Relaxed structures: ZrN

In ZrN, one N atom in 27 was replaced by B or O. All runs used one cell of 54 atoms, in which the atoms and the lattice relaxed.

B substituting for N in ZrN (Fm-3m), 1 in 27, relaxed in PBEsol (Quantum ESPRESSO):
{"group": "Fm-3m", "cell": {"a": 13.687}, "sites": [["B", "4a", 0, 0, 0], ["N", "24e", 0, 0, 0.3345], ["N", "32f", 0.1667, 0.1667, 0.3333], ["N", "48h", 0, 0.1677, 0.1677], ["Zr", "4b", 0, 0, 0.5], ["Zr", "24e", 0, 0, 0.1677], ["Zr", "32f", 0.1667, 0.1667, 0.1667], ["Zr", "48i", 0, 0.1663, 0.3337]]}

O substituting for N in ZrN (Fm-3m), 1 in 27, relaxed in PBEsol (Quantum ESPRESSO):
{"group": "Fm-3m", "cell": {"a": 13.653}, "sites": [["N", "24e", 0, 0, 0.3337], ["N", "32f", 0.1666, 0.1666, 0.3334], ["N", "48h", 0, 0.1658, 0.1658], ["O", "4a", 0, 0, 0], ["Zr", "4b", 0, 0, 0.5], ["Zr", "24e", 0, 0, 0.1715], ["Zr", "32f", 0.1666, 0.1666, 0.1666], ["Zr", "48i", 0, 0.1675, 0.3325]]}
